Relaxed structures: IrCuO4

One point defect at a time was put into IrCuO4: O vacancy (next to 1 Cu and 2 Ir); Ir vacancy; Cu-on-Ir antisite. The perfect cell has 24 atoms. Its lattice was held, and the atoms relaxed.

A neutral O vacancy (next to 1 Cu and 2 Ir) in IrCuO4 (I41md), 24-atom cell, relaxed in r2SCAN:
23
Lattice="-6.2411 0 0 0 -6.2411 0 0 0 6.244" pbc="T T T"
Cu 0 -3.194 0.009
O 0 -1.345 0.021
O -4.356 -6.206 1.402
O -1.885 -6.206 1.402
Ir 0 -0.016 1.368
O -5.013 -3.293 1.614
O -1.228 -3.293 1.614
Cu -3.121 -3.14 1.574
Ir 0 -2.943 3.028
O 0 -1.059 3.021
O -3.121 -4.373 3.121
O -3.121 -1.871 3.074
Cu -3.121 -0.004 3.123
O -5.013 -3.058 4.539
O -1.228 -3.058 4.539
O -4.374 -6.23 4.636
O -1.867 -6.23 4.636
Ir -3.121 -3.113 4.574
Cu 0 -6.236 4.656
Ir -3.121 -6.223 6.126
O 0 -5.051 6.121
O -3.121 -4.33 6.09
O -3.121 -1.886 6.119

A neutral O vacancy (next to 1 Cu and 2 Ir) in IrCuO4 (I41md), 24-atom cell, relaxed in PBEsol:
23
Lattice="-6.2354 0 0 0 -6.2354 0 0 0 6.2374" pbc="T T T"
Cu 0 -3.186 0.004
O 0 -1.337 0.017
O -4.35 -6.204 1.402
O -1.886 -6.204 1.402
Ir 0 -0.016 1.376
O -5.01 -3.293 1.611
O -1.225 -3.293 1.611
Cu -3.118 -3.127 1.566
Ir 0 -2.963 3.021
O 0 -1.062 3.012
O -3.118 -4.363 3.119
O -3.118 -1.873 3.075
Cu -3.118 -0.001 3.114
O -5.013 -3.061 4.53
O -1.222 -3.061 4.53
O -4.365 -6.221 4.637
O -1.871 -6.221 4.637
Ir -3.118 -3.109 4.566
Cu 0 -6.23 4.65
Ir -3.118 -6.214 6.118
O 0 -5.042 6.133
O -3.118 -4.32 6.084
O -3.118 -1.885 6.109

A neutral Ir vacancy in IrCuO4 (I41md), 24-atom cell, relaxed in r2SCAN:
23
Lattice="-6.2411 0 0 0 -6.2411 0 0 0 6.244" pbc="T T T"
O -4.714 -6.239 0.929
O -2.139 -6.239 1.512
O -4.968 -3.118 1.547
O -1.175 -3.118 1.464
Cu -3.057 -3.118 1.566
Ir -6.196 -3.118 2.96
Cu -3.101 -6.239 3.146
O -3.102 -4.368 3.109
O -3.102 -1.868 3.109
O -0.146 -4.863 3.212
O -0.146 -1.373 3.212
O -4.969 -3.118 4.525
O -4.297 -6.239 4.59
Ir -3.096 -3.118 4.598
O -1.253 -3.118 4.604
Cu -6.207 -6.239 4.807
O -1.828 -6.239 4.925
O -3.177 -4.327 6.137
Cu -6.169 -3.118 6.125
O -3.177 -1.909 6.137
Ir -3.195 -6.239 6.237
O -6.134 -4.931 6.162
O -6.134 -1.305 6.162

A neutral Ir vacancy in IrCuO4 (I41md), 24-atom cell, relaxed in PBEsol:
23
Lattice="-6.2354 0 0 0 -6.2354 0 0 0 6.2374" pbc="T T T"
O -4.766 -6.233 0.882
O -2.154 -6.233 1.488
O -1.163 -3.115 1.476
O -4.961 -3.115 1.568
Cu -3.047 -3.115 1.568
Ir -6.189 -3.115 2.981
Cu -3.061 -6.233 3.147
O -3.083 -4.358 3.111
O -3.083 -1.872 3.111
O -0.159 -4.874 3.215
O -0.159 -1.357 3.215
O -4.963 -3.115 4.521
O -4.292 -6.233 4.57
Ir -3.086 -3.115 4.595
O -1.237 -3.115 4.614
Cu -6.201 -6.233 4.774
O -1.841 -6.233 4.904
O -3.187 -4.318 6.129
Cu -6.138 -3.115 6.138
O -3.187 -1.912 6.129
Ir -3.211 -6.233 6.212
O -6.118 -4.943 6.166
O -6.118 -1.288 6.166

A neutral Cu-on-Ir antisite in IrCuO4 (I41md), 24-atom cell, relaxed in r2SCAN:
24
Lattice="-6.2411 0 0 0 -6.2411 0 0 0 6.244" pbc="T T T"
O -4.335 0 1.446
O -1.906 0 1.446
Cu 0 0 1.402
O -5.003 -3.121 1.512
O -1.238 -3.121 1.512
Cu -3.121 -3.121 1.555
O 0 -4.979 3.031
Ir 0 -3.121 2.992
O 0 -1.263 3.031
O -3.121 -4.36 3.104
O -3.121 -1.881 3.104
Cu -3.121 0 3.119
O -5.013 -3.121 4.538
O -1.228 -3.121 4.538
Ir -3.121 -3.121 4.581
O -4.347 0 4.673
O -1.894 0 4.673
Cu 0 0 4.697
O -3.121 -4.358 6.104
O -3.121 -1.883 6.104
O 0 -4.982 6.17
Cu 0 -3.121 6.181
O 0 -1.259 6.17
Ir -3.121 0 6.19

A neutral Cu-on-Ir antisite in IrCuO4 (I41md), 24-atom cell, relaxed in PBEsol:
24
Lattice="-6.2354 0 0 0 -6.2354 0 0 0 6.2374" pbc="T T T"
O -4.323 0 1.441
O -1.912 0 1.441
Cu 0 0 1.405
O -5.004 -3.118 1.515
Cu -3.118 -3.118 1.549
O -1.232 -3.118 1.515
O 0 -4.982 3.032
Ir 0 -3.118 2.991
O 0 -1.254 3.032
O -3.118 -4.351 3.102
O -3.118 -1.884 3.102
Cu -3.118 0 3.109
O -5.01 -3.118 4.533
O -1.225 -3.118 4.533
Ir -3.118 -3.118 4.575
O -4.337 0 4.669
O -1.899 0 4.669
Cu 0 0 4.686
O -3.118 -4.348 6.097
O -3.118 -1.887 6.097
O 0 -4.98 6.164
Cu 0 -3.118 6.174
O 0 -1.255 6.164
Ir -3.118 0 6.178
